Relaxed structures: Si

Films of Si with (001) faces were cut to different thicknesses. Each has the bulk's composition, and bare surfaces. The in-plane lattice was held at the bulk's, and all atoms relaxed.

The (001) surface of Si (I41/amd), 6.6 Å film, relaxed in PBEsol (GPAW):
10
Lattice="4.7737 0 0 0 4.7737 0 0 0 18.9541" pbc="T T F"
Si 2.387 2.387 6.783
Si 0 2.387 7.395
Si 2.387 0 7.88
Si 0 0 8.501
Si 2.387 2.387 9.166
Si 0 2.387 9.789
Si 2.387 0 10.453
Si 0 0 11.074
Si 2.387 2.387 11.559
Si 0 2.387 12.171

The (001) surface of Si (I41/amd), 8.6 Å film, relaxed in PBEsol (GPAW):
13
Lattice="4.7737 0 0 0 4.7737 0 0 0 20.9388" pbc="T T F"
Si 2.387 2.387 6.508
Si 0 2.387 7.296
Si 2.387 0 7.641
Si 0 0 8.019
Si 2.387 2.387 8.924
Si 0 2.387 9.829
Si 0 0 10.469
Si 2.387 0 11.109
Si 2.387 2.387 12.015
Si 0 0 12.92
Si 0 2.387 13.298
Si 2.387 0 13.642
Si 2.387 2.387 14.43

The (001) surface of Si (I41/amd), 10.6 Å film, relaxed in PBEsol (GPAW):
16
Lattice="4.7737 0 0 0 4.7737 0 0 0 22.9235" pbc="T T F"
Si 0 2.387 6.829
Si 2.387 2.387 7.363
Si 0 0 7.672
Si 2.387 0 8.172
Si 0 2.387 9.267
Si 2.387 2.387 9.811
Si 0 0 10.181
Si 2.387 0 10.687
Si 2.387 2.387 12.236
Si 0 2.387 12.743
Si 2.387 0 13.112
Si 0 0 13.656
Si 2.387 2.387 14.752
Si 0 2.387 15.251
Si 2.387 0 15.56
Si 0 0 16.094
